Relaxed structures: Ti5VC3N3

In Ti5VC3N3, one N atom in 6 (next to 5 Ti and 1 V) was replaced by O, P or Cl. All runs used one cell of 24 atoms, in which the atoms and the lattice relaxed.

Ti5VC3N3 (Pm), relaxed in HSE06:
{"group": "Pm", "cell": {"a": 4.221, "b": 4.212, "c": 6.713, "beta": 108.32}, "sites": [["C", "1a", 0.5001, 0, 0.0002], ["C", "1b", 0.0009, 0.5, 0.0018], ["C", "1b", 0.6671, 0.5, 0.3342], ["N", "1a", 0.1681, 0, 0.3362], ["N", "1a", 0.8332, 0, 0.6664], ["N", "1b", 0.3318, 0.5, 0.6635], ["Ti", "1a", 0.0024, 0, 0.0048], ["Ti", "1a", 0.3387, 0, 0.6771], ["Ti", "1b", 0.1661, 0.5, 0.3323], ["Ti", "1b", 0.501, 0.5, 0.002], ["Ti", "1b", 0.8316, 0.5, 0.6632], ["V", "1a", 0.6591, 0, 0.3184]]}

O substituting for N (next to 5 Ti and 1 V) in Ti5VC3N3 (Pm), 1 in 6, relaxed in r2SCAN:
24
Lattice="4.2442 -4.2548 0.0004 -4.2442 -4.2548 0.0004 0 2.128 -6.4123" pbc="T T T"
Ti -2.115 -4.254 -6.408
Ti 2.115 -4.254 -6.408
C 0 -0.003 -6.411
N 0 -6.381 -4.259
N -2.121 -4.254 -4.262
Ti 0 -4.325 -4.319
N 2.121 -4.254 -4.262
Ti -2.197 -2.127 -4.27
O 0 -2.127 -4.279
Ti 2.197 -2.127 -4.27
Ti 0 0.072 -4.325
N 0 -4.24 -2.157
N 0 -0.019 -2.164
V 0 -6.362 -2.053
Ti -2.138 -4.255 -2.134
Ti 2.138 -4.255 -2.134
C -2.11 -2.127 -2.148
C 2.11 -2.127 -2.148
V 0 -2.144 -1.978
Ti 0 -4.258 -0.07
Ti 0 0.003 -0.058
C 0 -6.378 -0.003
C -2.116 -4.255 -0.003
C 2.116 -4.255 -0.003

O substituting for N (next to 5 Ti and 1 V) in Ti5VC3N3 (Pm), 1 in 6, relaxed in PBEsol:
24
Lattice="4.215 -4.2231 0 -4.215 -4.2231 0 0 2.1116 -6.3649" pbc="T T T"
Ti -2.101 -4.223 -6.356
Ti 2.101 -4.223 -6.356
Ti 0 -4.291 -4.278
Ti 0 0.068 -4.284
N 0 -6.334 -4.226
N -2.106 -4.223 -4.233
N 2.106 -4.223 -4.233
Ti -2.176 -2.112 -4.242
O 0 -2.112 -4.244
Ti 2.176 -2.112 -4.242
V 0 -6.324 -2.054
Ti -2.12 -4.223 -2.122
N 0 -4.209 -2.141
Ti 2.12 -4.223 -2.122
C -2.095 -2.112 -2.129
C 2.095 -2.112 -2.129
N 0 -0.017 -2.146
V 0 -2.119 -1.973
Ti 0 -4.227 -0.067
Ti 0 0.003 -0.051
C 0 -6.331 -0.01
C -2.101 -4.223 -0.003
C 2.101 -4.223 -0.003
C 0 -2.115 -0.003

O substituting for N (next to 5 Ti and 1 V) in Ti5VC3N3 (Pm), 1 in 6, relaxed in HSE06:
24
Lattice="4.218 -4.23 0.0005 -4.218 -4.23 0.0005 0 2.1157 -6.3767" pbc="T T T"
Ti -2.101 -4.229 -6.374
C 0 -4.225 -6.372
Ti 2.101 -4.229 -6.374
C 0 -0.003 -6.368
Ti 0 -4.309 -4.299
O 0 -2.115 -4.262
Ti 0 0.08 -4.306
N 0 -6.344 -4.24
N -2.108 -4.229 -4.235
N 2.108 -4.229 -4.235
Ti -2.189 -2.114 -4.241
Ti 2.189 -2.114 -4.241
N 0 -0.02 -2.155
Ti -2.13 -4.23 -2.126
N 0 -4.214 -2.148
Ti 2.13 -4.23 -2.126
C -2.097 -2.115 -2.135
C 2.097 -2.115 -2.135
V 0 -6.315 -2.031
V 0 -2.142 -1.958
Ti 0 -4.23 -0.074
Ti 0 0 -0.066
C -2.104 -4.23 -0.004
C 2.104 -4.23 -0.004

P substituting for N (next to 5 Ti and 1 V) in Ti5VC3N3 (Pm), 1 in 6, relaxed in r2SCAN:
24
Lattice="4.3211 -4.3467 -0.0074 -4.3211 -4.3467 -0.0074 0 2.1624 -6.468" pbc="T T T"
C 0 -0.002 -6.461
Ti 0 -4.514 -4.402
Ti 0 0.119 -4.366
N 0 -6.541 -4.326
N -2.156 -4.362 -4.308
N 2.156 -4.362 -4.308
Ti -2.298 -2.185 -4.295
P 0 -2.206 -4.263
Ti 2.298 -2.185 -4.295
Ti -2.114 -4.351 -2.159
N 0 -4.402 -2.186
Ti 2.114 -4.351 -2.159
N 0 0.021 -2.151
V 0 -6.66 -2.057
C -2.173 -2.168 -2.15
C 2.173 -2.168 -2.15
V 0 -1.951 -1.983
Ti 0 -4.349 -0.156
C 0 -6.532 -0.037
C -2.153 -4.343 -0.036
C 2.153 -4.343 -0.036
Ti -2.158 -2.172 -0.02
Ti 2.158 -2.172 -0.02
Ti 0 0.013 -0.05

P substituting for N (next to 5 Ti and 1 V) in Ti5VC3N3 (Pm), 1 in 6, relaxed in PBEsol:
24
Lattice="4.289 -4.3129 -0.0079 -4.289 -4.3129 -0.0079 0 2.1446 -6.4149" pbc="T T T"
C 0 -0.008 -6.405
Ti 0 -4.482 -4.352
N 0 -6.491 -4.287
N -2.14 -4.329 -4.277
N 2.14 -4.329 -4.277
Ti -2.283 -2.169 -4.269
Ti 2.283 -2.169 -4.269
Ti 0 0.119 -4.308
P 0 -2.191 -4.231
N 0 -4.359 -2.181
V 0 -6.591 -2.066
Ti -2.112 -4.316 -2.147
Ti 2.112 -4.316 -2.147
C -2.152 -2.152 -2.133
C 2.152 -2.152 -2.133
N 0 0.017 -2.134
V 0 -1.956 -1.967
Ti 0 -4.318 -0.157
C 0 -6.477 -0.043
C -2.138 -4.309 -0.031
C 2.138 -4.309 -0.031
Ti -2.142 -2.155 -0.012
Ti 2.142 -2.155 -0.012
Ti 0 0.014 -0.043

P substituting for N (next to 5 Ti and 1 V) in Ti5VC3N3 (Pm), 1 in 6, relaxed in HSE06:
24
Lattice="4.2961 -4.3221 -0.0074 -4.2961 -4.3221 -0.0074 0 2.15 -6.4277" pbc="T T T"
C 0 -0.003 -6.421
Ti 0 -4.495 -4.383
N 0 -6.506 -4.303
N -2.145 -4.338 -4.275
N 2.145 -4.338 -4.275
Ti -2.288 -2.172 -4.257
Ti 2.288 -2.172 -4.257
Ti 0 0.123 -4.348
P 0 -2.197 -4.234
N 0 -4.381 -2.17
Ti -2.104 -4.327 -2.147
Ti 2.104 -4.327 -2.147
C -2.158 -2.156 -2.138
C 2.158 -2.156 -2.138
N 0 0.028 -2.14
V 0 -6.64 -2.039
V 0 -1.917 -1.969
Ti 0 -4.325 -0.158
Ti 0 0.015 -0.051
C 0 -6.493 -0.034
C -2.137 -4.318 -0.039
C 2.137 -4.318 -0.039
Ti -2.146 -2.16 -0.024
Ti 2.146 -2.16 -0.024

Cl substituting for N (next to 5 Ti and 1 V) in Ti5VC3N3 (Pm), 1 in 6, relaxed in r2SCAN:
24
Lattice="4.3205 -4.3325 0.0017 -4.3205 -4.3325 0.0017 0 2.1688 -6.4874" pbc="T T T"
Ti -2.148 -4.33 -6.477
Ti 2.148 -4.33 -6.477
C 0 0.004 -6.443
Ti 0 -4.542 -4.37
Ti 0 0.214 -4.377
N 0 -6.496 -4.306
N -2.159 -4.33 -4.316
N 2.159 -4.33 -4.316
Ti -2.374 -2.163 -4.325
Cl 0 -2.161 -4.274
Ti 2.374 -2.163 -4.325
Ti -2.205 -4.333 -2.159
N 0 -4.321 -2.212
Ti 2.205 -4.333 -2.159
C -2.155 -2.166 -2.166
C 2.155 -2.166 -2.166
N 0 -0.017 -2.18
V 0 -6.47 -2.053
V 0 -2.188 -1.887
Ti 0 -4.342 -0.211
Ti 0 0.002 -0.087
C 0 -6.499 -0.01
C -2.152 -4.333 -0.013
C 2.152 -4.333 -0.013

Cl substituting for N (next to 5 Ti and 1 V) in Ti5VC3N3 (Pm), 1 in 6, relaxed in PBEsol:
24
Lattice="4.2867 -4.2974 0.002 -4.2867 -4.2974 0.002 0 2.1517 -6.4367" pbc="T T T"
Ti -2.133 -4.295 -6.421
Ti 2.133 -4.295 -6.421
C 0 0.002 -6.393
N 0 -6.443 -4.271
Ti 0 -4.498 -4.328
N -2.142 -4.295 -4.283
N 2.142 -4.295 -4.283
Ti -2.347 -2.146 -4.294
Ti 2.347 -2.146 -4.294
Ti 0 0.206 -4.328
Cl 0 -2.143 -4.241
N 0 -4.284 -2.196
N 0 -0.018 -2.162
V 0 -6.43 -2.057
Ti -2.178 -4.297 -2.146
Ti 2.178 -4.297 -2.146
C -2.135 -2.148 -2.149
C 2.135 -2.148 -2.149
V 0 -2.154 -1.88
Ti 0 -4.308 -0.2
Ti 0 0.002 -0.074
C 0 -6.446 -0.018
C -2.134 -4.298 -0.01
C 2.134 -4.298 -0.01

Cl substituting for N (next to 5 Ti and 1 V) in Ti5VC3N3 (Pm), 1 in 6, relaxed in HSE06:
24
Lattice="4.2944 -4.3084 0.002 -4.2944 -4.3084 0.002 0 2.1572 -6.4504" pbc="T T T"
Ti -2.134 -4.305 -6.442
Ti 2.134 -4.305 -6.442
C 0 0.002 -6.393
Ti 0 0.22 -4.353
N 0 -6.461 -4.285
Ti 0 -4.524 -4.346
N -2.146 -4.305 -4.288
N 2.146 -4.305 -4.288
Ti -2.363 -2.149 -4.298
Ti 2.363 -2.149 -4.298
Cl 0 -2.148 -4.245
N 0 -4.291 -2.205
C -2.143 -2.153 -2.153
C 2.143 -2.153 -2.153
N 0 -0.023 -2.173
Ti -2.197 -4.309 -2.147
Ti 2.197 -4.309 -2.147
V 0 -6.422 -2.037
V 0 -2.186 -1.871
Ti 0 -4.315 -0.219
Ti 0 -0.002 -0.097
C 0 -6.462 0.002
C -2.14 -4.309 -0.015
C 2.14 -4.309 -0.015
